Relaxed structures: AuBr

A uniaxial stress strained AuBr along [100]. Positive strain is tensile. The atoms and the rest of the lattice relaxed, so that the only stress is the imposed one.

AuBr (P42/ncm), -1.5% uniaxial strain along [100], relaxed in PBE+D3(BJ):
{"group": "Pccn", "cell": {"a": 4.143, "b": 4.241, "c": 12.401}, "sites": [["Au", "4a", 0, 0, 0], ["Br", "4d", 0.25, 0.75, 0.161]]}

AuBr (P42/ncm), -3% uniaxial strain along [100], relaxed in PBE+D3(BJ):
{"group": "Pccn", "cell": {"a": 4.08, "b": 4.275, "c": 12.458}, "sites": [["Au", "4a", 0, 0, 0], ["Br", "4d", 0.25, 0.75, 0.1608]]}

AuBr (P42/ncm), -4.5% uniaxial strain along [100], relaxed in PBE+D3(BJ):
{"group": "Pccn", "cell": {"a": 4.017, "b": 4.318, "c": 12.48}, "sites": [["Au", "4a", 0, 0, 0], ["Br", "4d", 0.25, 0.75, 0.1609]]}

AuBr (P42/ncm), -4.5% uniaxial strain along [100], other dimensions held, relaxed in PBE+D3(BJ):
{"group": "Pccn", "cell": {"a": 4.017, "b": 4.206, "c": 12.356}, "sites": [["Au", "4a", 0, 0, 0], ["Br", "4d", 0.25, 0.75, 0.1638]]}
